Relaxed structures: SrLa2SnO6

Biaxial strain was applied to SrLa2SnO6 in the (0001) plane. Positive strain is tensile. Indices refer to the conventional cell of the ordered crystal (R3). The atoms and the rest of the lattice relaxed, so that the only stress is the imposed one.

SrLa2SnO6 (R3), -1% biaxial strain in the (0001) plane, relaxed in HSE06 (VASP):
{"group": "R3", "cell": {"a": 5.927, "c": 15.447}, "sites": [["La", "3a", 0, 0, 0.2714], ["La", "3a", 0, 0, 0.7743], ["O", "9b", 0.0102, 0.3866, 0.2207], ["O", "9b", 0.0689, 0.6753, 0.0649], ["Sn", "3a", 0, 0, 0.4877], ["Sr", "3a", 0, 0, 0.9988]]}

SrLa2SnO6 (R3), -1% biaxial strain in the (0001) plane, relaxed in PBEsol (VASP):
{"group": "R3", "cell": {"a": 5.924, "c": 15.291}, "sites": [["La", "3a", 0, 0, 0.2268], ["La", "3a", 0, 0, 0.7291], ["O", "9b", 0.0085, 0.735, 0.6025], ["O", "9b", 0.0522, 0.3399, 0.1117], ["Sn", "3a", 0, 0, 0.5115], ["Sr", "3a", 0, 0, 0.0009]]}

SrLa2SnO6 (R3), -1% biaxial strain in the (0001) plane, relaxed in r2SCAN (VASP):
{"group": "R3", "cell": {"a": 5.954, "c": 15.316}, "sites": [["La", "3a", 0, 0, 0.2286], ["La", "3a", 0, 0, 0.7304], ["O", "9b", 0.011, 0.7369, 0.6014], ["O", "9b", 0.0553, 0.3431, 0.1115], ["Sn", "3a", 0, 0, 0.5116], ["Sr", "3a", 0, 0, 0.0018]]}

SrLa2SnO6 (R3), +1% biaxial strain in the (0001) plane, relaxed in HSE06 (VASP):
{"group": "R3", "cell": {"a": 6.047, "c": 15.066}, "sites": [["La", "3a", 0, 0, 0.2704], ["La", "3a", 0, 0, 0.7709], ["O", "9b", 0.0114, 0.3869, 0.2215], ["O", "9b", 0.0686, 0.6722, 0.0646], ["Sn", "3a", 0, 0, 0.4891], ["Sr", "3a", 0, 0, 0.0002]]}

SrLa2SnO6 (R3), +1% biaxial strain in the (0001) plane, relaxed in PBEsol (VASP):
{"group": "R3", "cell": {"a": 6.044, "c": 14.885}, "sites": [["La", "3a", 0, 0, 0.2697], ["La", "3a", 0, 0, 0.7695], ["O", "9b", 0.0077, 0.3856, 0.2225], ["O", "9b", 0.068, 0.6721, 0.0639], ["Sn", "3a", 0, 0, 0.49], ["Sr", "3a", 0, 0, 0.0006]]}

SrLa2SnO6 (R3), +1% biaxial strain in the (0001) plane, relaxed in r2SCAN (VASP):
{"group": "R3", "cell": {"a": 6.074, "c": 14.912}, "sites": [["La", "3a", 0, 0, 0.2682], ["La", "3a", 0, 0, 0.7672], ["O", "9b", 0.0116, 0.3889, 0.2231], ["O", "9b", 0.0698, 0.6745, 0.065], ["Sn", "3a", 0, 0, 0.4898], ["Sr", "3a", 0, 0, 0.9996]]}

SrLa2SnO6 (R3), +2% biaxial strain in the (0001) plane, relaxed in HSE06 (VASP):
{"group": "R3", "cell": {"a": 6.107, "c": 14.901}, "sites": [["La", "3a", 0, 0, 0.231], ["La", "3a", 0, 0, 0.7299], ["O", "9b", 0.0041, 0.7352, 0.6022], ["O", "9b", 0.0538, 0.3457, 0.1113], ["Sn", "3a", 0, 0, 0.5102], ["Sr", "3a", 0, 0, 0.9993]]}

SrLa2SnO6 (R3), +2% biaxial strain in the (0001) plane, relaxed in PBEsol (VASP):
{"group": "R3", "cell": {"a": 6.104, "c": 14.693}, "sites": [["La", "3a", 0, 0, 0.2328], ["La", "3a", 0, 0, 0.7309], ["O", "9b", 0.0042, 0.7345, 0.6028], ["O", "9b", 0.0525, 0.3421, 0.1102], ["Sn", "3a", 0, 0, 0.5092], ["Sr", "3a", 0, 0, 0.9989]]}

SrLa2SnO6 (R3), +2% biaxial strain in the (0001) plane, relaxed in r2SCAN (VASP):
{"group": "R3", "cell": {"a": 6.134, "c": 14.712}, "sites": [["La", "3a", 0, 0, 0.236], ["La", "3a", 0, 0, 0.7324], ["O", "9b", 0.0066, 0.7362, 0.6017], ["O", "9b", 0.0561, 0.3467, 0.1093], ["Sn", "3a", 0, 0, 0.5094], ["Sr", "3a", 0, 0, 0.0002]]}

SrLa2SnO6 (R3), +2% biaxial strain in the (0001) plane, other dimensions held, relaxed in HSE06 (VASP):
{"group": "R3", "cell": {"a": 6.107, "c": 15.25}, "sites": [["La", "3a", 0, 0, 0.2269], ["La", "3a", 0, 0, 0.7278], ["O", "9b", 0.0022, 0.7343, 0.6023], ["O", "9b", 0.052, 0.3456, 0.113], ["Sn", "3a", 0, 0, 0.5113], ["Sr", "3a", 0, 0, 0.9989]]}

SrLa2SnO6 (R3), +2% biaxial strain in the (0001) plane, other dimensions held, relaxed in PBEsol (VASP):
{"group": "R3", "cell": {"a": 6.104, "c": 15.082}, "sites": [["La", "3a", 0, 0, 0.2283], ["La", "3a", 0, 0, 0.7283], ["O", "9b", 0.0023, 0.7335, 0.603], ["O", "9b", 0.0506, 0.3417, 0.112], ["Sn", "3a", 0, 0, 0.5105], ["Sr", "3a", 0, 0, 0.9988]]}

SrLa2SnO6 (R3), +2% biaxial strain in the (0001) plane, other dimensions held, relaxed in r2SCAN (VASP):
{"group": "R3", "cell": {"a": 6.134, "c": 15.112}, "sites": [["La", "3a", 0, 0, 0.2303], ["La", "3a", 0, 0, 0.7296], ["O", "9b", 0.0045, 0.7354, 0.602], ["O", "9b", 0.0539, 0.3455, 0.1115], ["Sn", "3a", 0, 0, 0.5106], ["Sr", "3a", 0, 0, 0.9998]]}
